Orthorhombic Mg3RuC4 from first principles

Mg3RuC4 was built from Sc3RuC4 (Immm) by replacing Sc by Mg.

Method
We optimised the atoms and lattice with plane-wave PBEsol, keeping the symmetry. For comparison we relaxed it with the machine-learned potential MACE-MPA-0 and r2SCAN.

Computing times, on virtual CPUs of a shared Intel Xeon (Granite Rapids) server
Method | k-points | One run
PBEsol | 12×12×12 | 4.5 min on 1 CPU
r2SCAN | 12×12×12 | 2.3 min on 1 CPU
MACE-MPA-0 | n/a | under 1 s on 1 CPU
One run is the wall time to compute the 8-atom cell from scratch, at fixed geometry with those k-points, plus any analysis of its bands, orbitals and charges, which differs between methods.

The density of states is a broadened average over interpolated bands, and can be 20% or more from the value at the Fermi level itself. The formation energy's elemental references include diamond-cubic C.

Structure
The crystal is orthorhombic (Immm). Its primitive cell in JSON:
{"lattice_angstrom": [[0.0, -3.4088, 0.0], [-4.453, 0.0, 0.0], [2.2265, 1.7044, -5.8189]], "species": ["C", "C", "C", "C", "Mg", "Mg", "Mg", "Ru"], "fractional": [[0.3728, 0.5241, 0.7456], [0.6272, 0.4759, 0.2544], [0.6272, 0.7786, 0.2544], [0.3728, 0.2214, 0.7456], [0.1848, 0.1848, 0.3697], [0.8152, 0.8152, 0.6303], [0.0, 0.5, 0.0], [0.5, 0.0, 0.0]]}

Properties
Property | PBEsol | MACE-MPA-0 | r2SCAN
Formation energy (eV/atom) | 0.216 | 0.196 | 0.099
Volume per atom (Å³) | 11.04 | 11.27 | 11.12
Bulk modulus (GPa) | n/a | 106 | n/a
Density of states at E_F (states/eV per atom) | 0.38 | n/a | 0.35
Highest phonon at Γ (cm⁻¹) | 1423 | 1040 | n/a

It has no band gap in PBEsol, and the states at the Fermi level are mainly C p and Ru d.

Stability
At 0 K, PBEsol finds it unstable, with imaginary vibration at the zone centre (down to 102i cm⁻¹). In PBEsol it is unstable against its elements.